Relaxed structures: Ge2Si

In Ge2Si, every Ge atom was replaced by Sn or Pb. Each began in the structure of Ge2Si, and the atoms and the lattice relaxed within its symmetry.

Ge2Si (P3m1), relaxed in WC (GPAW):
{"group": "P3m1", "cell": {"a": 3.959, "c": 9.691}, "sites": [["Ge", "1a", 0, 0, 0.6706], ["Ge", "1b", "1/3", "2/3", 0.9998], ["Ge", "1c", "2/3", "1/3", 0.3294], ["Ge", "1c", "2/3", "1/3", 0.5833], ["Si", "1a", 0, 0, 0.9184], ["Si", "1b", "1/3", "2/3", 0.2485]]}

Ge2Si (P3m1), relaxed in MS0 (VASP):
{"group": "P3m1", "cell": {"a": 3.939, "c": 9.653}, "sites": [["Ge", "1a", 0, 0, 0.6702], ["Ge", "1b", "1/3", "2/3", 0.9993], ["Ge", "1c", "2/3", "1/3", 0.3306], ["Ge", "1c", "2/3", "1/3", 0.5839], ["Si", "1a", 0, 0, 0.9176], ["Si", "1b", "1/3", "2/3", 0.2483]]}

Sn2Si (P3m1), relaxed in WC (GPAW):
{"group": "P3m1", "cell": {"a": 4.357, "c": 10.722}, "sites": [["Si", "1a", 0, 0, 0.9244], ["Si", "1b", "1/3", "2/3", 0.243], ["Sn", "1a", 0, 0, 0.6833], ["Sn", "1b", "1/3", "2/3", 0], ["Sn", "1c", "2/3", "1/3", 0.3184], ["Sn", "1c", "2/3", "1/3", 0.5809]]}

Sn2Si (P3m1), relaxed in MS0 (VASP):
{"group": "P3m1", "cell": {"a": 4.363, "c": 10.782}, "sites": [["Si", "1a", 0, 0, 0.9235], ["Si", "1b", "1/3", "2/3", 0.2427], ["Sn", "1a", 0, 0, 0.6827], ["Sn", "1b", "1/3", "2/3", 0.0002], ["Sn", "1c", "2/3", "1/3", 0.3193], ["Sn", "1c", "2/3", "1/3", 0.5815]]}

Pb2Si (P3m1), unstable to distortion according to a learned potential, relaxed in PBEsol (Quantum ESPRESSO):
{"group": "P3m1", "cell": {"a": 4.489, "c": 11.395}, "sites": [["Pb", "1a", 0, 0, 0.6945], ["Pb", "1b", "1/3", "2/3", 0.002], ["Pb", "1c", "2/3", "1/3", 0.3122], ["Pb", "1c", "2/3", "1/3", 0.5753], ["Si", "1a", 0, 0, 0.9273], ["Si", "1b", "1/3", "2/3", 0.2387]]}

Pb2Si (P3m1), unstable to distortion according to a learned potential, relaxed in WC (GPAW):
{"group": "P3m1", "cell": {"a": 4.488, "c": 11.367}, "sites": [["Pb", "1a", 0, 0, 0.6938], ["Pb", "1b", "1/3", "2/3", 0.0019], ["Pb", "1c", "2/3", "1/3", 0.3125], ["Pb", "1c", "2/3", "1/3", 0.5755], ["Si", "1a", 0, 0, 0.9272], ["Si", "1b", "1/3", "2/3", 0.239]]}

Pb2Si (P3m1), unstable to distortion according to a learned potential, relaxed in MS0 (VASP):
{"group": "P3m1", "cell": {"a": 4.509, "c": 11.333}, "sites": [["Pb", "1a", 0, 0, 0.6906], ["Pb", "1b", "1/3", "2/3", 0.0014], ["Pb", "1c", "2/3", "1/3", 0.3147], ["Pb", "1c", "2/3", "1/3", 0.5773], ["Si", "1a", 0, 0, 0.926], ["Si", "1b", "1/3", "2/3", 0.24]]}
